Relaxed structures: Sc2AsSb

One point defect at a time was put into Sc2AsSb: Sb vacancy; As-on-Sb antisite; Li interstitial. The perfect cell has 32 atoms. Its lattice was held, and the atoms relaxed.

Sc2AsSb (P63/mmc), relaxed in r2SCAN:
{"group": "P6_3/mmc", "cell": {"a": 3.996, "c": 13.314}, "sites": [["As", "2a", 0, 0, 0], ["Sb", "2c", "1/3", "2/3", 0.25], ["Sc", "4f", "1/3", "2/3", 0.6133]]}

Sc2AsSb (P63/mmc), relaxed in PBEsol:
{"group": "P6_3/mmc", "cell": {"a": 3.941, "c": 13.196}, "sites": [["As", "2a", 0, 0, 0], ["Sb", "2d", "1/3", "2/3", 0.75], ["Sc", "4f", "1/3", "2/3", 0.1123]]}

Sc2AsSb (P63/mmc), relaxed in r2SCAN+SOC:
{"group": "P6_3/mmc", "cell": {"a": 3.996, "c": 13.311}, "sites": [["As", "2a", 0, 0, 0], ["Sb", "2d", "1/3", "2/3", 0.75], ["Sc", "4f", "1/3", "2/3", 0.1133]]}

A neutral Sb vacancy in Sc2AsSb (P63/mmc), 32-atom cell, relaxed in r2SCAN:
{"group": "P-6m2", "cell": {"a": 7.993, "c": 13.314}, "sites": [["As", "2h", "1/3", "2/3", 0.2494], ["As", "6n", 0.3316, 0.1658, 0.2479], ["Sb", "1f", "2/3", "1/3", 0.5], ["Sb", "3j", 0.0013, 0.5007, 0], ["Sb", "3k", 0.1669, 0.3338, 0.5], ["Sc", "2g", 0, 0, 0.3626], ["Sc", "2i", "2/3", "1/3", 0.1361], ["Sc", "6n", 0.1691, 0.3382, 0.1391], ["Sc", "6n", 0.5008, 0.0015, 0.3639]]}

A neutral Sb vacancy in Sc2AsSb (P63/mmc), 32-atom cell, relaxed in PBEsol:
{"group": "P-6m2", "cell": {"a": 7.883, "c": 13.196}, "sites": [["As", "2h", "1/3", "2/3", 0.2486], ["As", "6n", 0.3321, 0.1661, 0.2483], ["Sb", "1f", "2/3", "1/3", 0.5], ["Sb", "3j", 0.0018, 0.5009, 0], ["Sb", "3k", 0.167, 0.3339, 0.5], ["Sc", "2g", 0, 0, 0.3613], ["Sc", "2i", "2/3", "1/3", 0.1364], ["Sc", "6n", 0.1682, 0.3364, 0.1387], ["Sc", "6n", 0.5006, 0.0013, 0.3624]]}

A neutral As-on-Sb antisite in Sc2AsSb (P63/mmc), 32-atom cell, relaxed in r2SCAN:
{"group": "P-6m2", "cell": {"a": 7.993, "c": 13.314}, "sites": [["As", "1a", 0, 0, 0], ["As", "2h", "1/3", "2/3", 0.2451], ["As", "6n", 0.3327, 0.1663, 0.2492], ["Sb", "1f", "2/3", "1/3", 0.5], ["Sb", "3j", 0.5002, 0.0003, 0], ["Sb", "3k", 0.1668, 0.3337, 0.5], ["Sc", "2g", 0, 0, 0.3629], ["Sc", "2i", "2/3", "1/3", 0.1363], ["Sc", "6n", 0.0027, 0.5014, 0.3615], ["Sc", "6n", 0.161, 0.3221, 0.1319]]}

A neutral As-on-Sb antisite in Sc2AsSb (P63/mmc), 32-atom cell, relaxed in PBEsol:
{"group": "P-6m2", "cell": {"a": 7.883, "c": 13.196}, "sites": [["As", "1a", 0, 0, 0], ["As", "2h", "1/3", "2/3", 0.2441], ["As", "6n", 0.333, 0.1665, 0.2493], ["Sb", "1f", "2/3", "1/3", 0.5], ["Sb", "3j", 0, 0.5, 0], ["Sb", "3k", 0.1668, 0.3335, 0.5], ["Sc", "2g", 0, 0, 0.3617], ["Sc", "2i", "2/3", "1/3", 0.1369], ["Sc", "6n", 0.0032, 0.5016, 0.3602], ["Sc", "6n", 0.1606, 0.3213, 0.1322]]}

A neutral Li interstitial in Sc2AsSb (P63/mmc), 32-atom cell, relaxed in r2SCAN:
{"group": "P3m1", "cell": {"a": 7.993, "c": 13.314}, "sites": [["As", "1c", "2/3", "1/3", 0.5057], ["As", "1c", "2/3", "1/3", 0.9982], ["As", "3d", 0.1659, 0.3318, 0.5001], ["As", "3d", 0.1659, 0.3319, 0.0039], ["Li", "1c", "2/3", "1/3", 0.7526], ["Sb", "1a", 0, 0, 0.752], ["Sb", "1b", "1/3", "2/3", 0.252], ["Sb", "3d", 0.019, 0.5095, 0.752], ["Sb", "3d", 0.335, 0.1675, 0.252], ["Sc", "1a", 0, 0, 0.1174], ["Sc", "1a", 0, 0, 0.3866], ["Sc", "1b", "1/3", "2/3", 0.6079], ["Sc", "1b", "1/3", "2/3", 0.8961], ["Sc", "3d", 0.3271, 0.1635, 0.8903], ["Sc", "3d", 0.3273, 0.1637, 0.6138], ["Sc", "3d", 0.5005, 0.001, 0.3883], ["Sc", "3d", 0.5005, 0.001, 0.1157]]}

A neutral Li interstitial in Sc2AsSb (P63/mmc), 32-atom cell, relaxed in PBEsol:
{"group": "P3m1", "cell": {"a": 7.883, "c": 13.196}, "sites": [["As", "1c", "2/3", "1/3", 0.5058], ["As", "1c", "2/3", "1/3", 0.9981], ["As", "3d", 0.1656, 0.3313, 0.5], ["As", "3d", 0.1656, 0.3313, 0.0041], ["Li", "1c", "2/3", "1/3", 0.7525], ["Sb", "1a", 0, 0, 0.752], ["Sb", "1b", "1/3", "2/3", 0.252], ["Sb", "3d", 0.0217, 0.5109, 0.752], ["Sb", "3d", 0.3355, 0.1677, 0.252], ["Sc", "1a", 0, 0, 0.1167], ["Sc", "1a", 0, 0, 0.3874], ["Sc", "1b", "1/3", "2/3", 0.6065], ["Sc", "1b", "1/3", "2/3", 0.8975], ["Sc", "3d", 0.3279, 0.1639, 0.8904], ["Sc", "3d", 0.3281, 0.1641, 0.6137], ["Sc", "3d", 0.5005, 0.001, 0.3894], ["Sc", "3d", 0.5005, 0.001, 0.1147]]}

A neutral Li interstitial in Sc2AsSb (P63/mmc), 32-atom cell, relaxed in r2SCAN+SOC:
{"group": "P3m1", "cell": {"a": 7.993, "c": 13.311}, "sites": [["As", "1c", "2/3", "1/3", 0.5057], ["As", "1c", "2/3", "1/3", 0.9982], ["As", "3d", 0.1659, 0.3319, 0.5001], ["As", "3d", 0.166, 0.3319, 0.0039], ["Li", "1c", "2/3", "1/3", 0.7526], ["Sb", "1a", 0, 0, 0.752], ["Sb", "1b", "1/3", "2/3", 0.252], ["Sb", "3d", 0.0189, 0.5095, 0.752], ["Sb", "3d", 0.335, 0.1675, 0.252], ["Sc", "1a", 0, 0, 0.1173], ["Sc", "1a", 0, 0, 0.3867], ["Sc", "1b", "1/3", "2/3", 0.6079], ["Sc", "1b", "1/3", "2/3", 0.8961], ["Sc", "3d", 0.327, 0.1635, 0.8903], ["Sc", "3d", 0.3273, 0.1637, 0.6137], ["Sc", "3d", 0.5005, 0.001, 0.3884], ["Sc", "3d", 0.5005, 0.001, 0.1156]]}
